Cubic Lu3ZrO from first principles

Lu3ZrO was modelled from Y3ZrO (Pm-3m) by replacing Y by Lu.

Structure relaxed by r2SCAN in the program VASP. Relaxed separately: PBEsol (VASP) and OFR2 (VASP).

Computing times, on virtual CPUs of a shared Intel Xeon server
Method | k-points | One run
r2SCAN (VASP) | 8×8×8 | 3.7 min on 1 CPU
PBEsol (VASP) | 8×8×8 | 1.9 min on 1 CPU
OFR2 (VASP) | 8×8×8 | 2.2 min on 1 CPU
rSCAN (VASP) | 8×8×8 | 2.3 min on 2 CPUs
HSE06 (VASP) | 8×8×8 | 37 min on 16 CPUs
One run is the wall time to compute the 5-atom cell from scratch, at fixed geometry with those k-points, plus any analysis of its bands, orbitals and charges, which differs between methods. HSE06 (VASP) takes its exact exchange from every second k-point along each axis.

The thermal expansion is from quasi-harmonic theory to first order, for the perfect crystal. Against 74 measured crystals, r2SCAN's mean coefficient was typically 10% off, and one time in ten 30% or more. PBEsol's was no worse, at 9% and 21%. The phonons were computed in supercells, with k-meshes of their own and a smearing of 0.3 eV. The heat capacity is that of harmonic phonons and any free electrons at the static lattice, with the work of expansion. Against 65 measured crystals, the heat capacity in r2SCAN or PBEsol was typically 1.5% off, and one time in ten 5% or more. OFR2 is an orbital-free form of r2SCAN, made for metals, which takes the density's Laplacian in place of the kinetic energy density.

The crystal is cubic (Pm-3m). Its primitive cell in POSCAR format:
Lu3ZrO
1.0
4.7239 0 0
0 4.7239 0
0 0 4.7239
O Lu Zr
1 3 1
Direct
0.5 0.5 0.5
0 0.5 0.5
0.5 0 0.5
0.5 0.5 0
0 0 0

Formation energy (eV/atom): r2SCAN gives −1.154, PBEsol gives −1.120, OFR2 gives −1.107
Volume per atom (Å³): r2SCAN gives 21.08, PBEsol gives 20.27, OFR2 gives 20.49
Mean linear thermal expansion coefficient at 300 K (10⁻⁶/K): r2SCAN gives 11.5, PBEsol gives 10.9
Heat capacity at constant pressure at 300 K (J/(K·mol of atoms)): r2SCAN gives 24.8, PBEsol gives 24.7

It has no band gap in r2SCAN, and the states at the Fermi level are mainly Zr d and Lu d. It has none in HSE06 either. The hybrid HSE12 in the program VASP has no result, as it failed a test of convergence.

At 0 K, r2SCAN finds no imaginary vibration at the zone centre.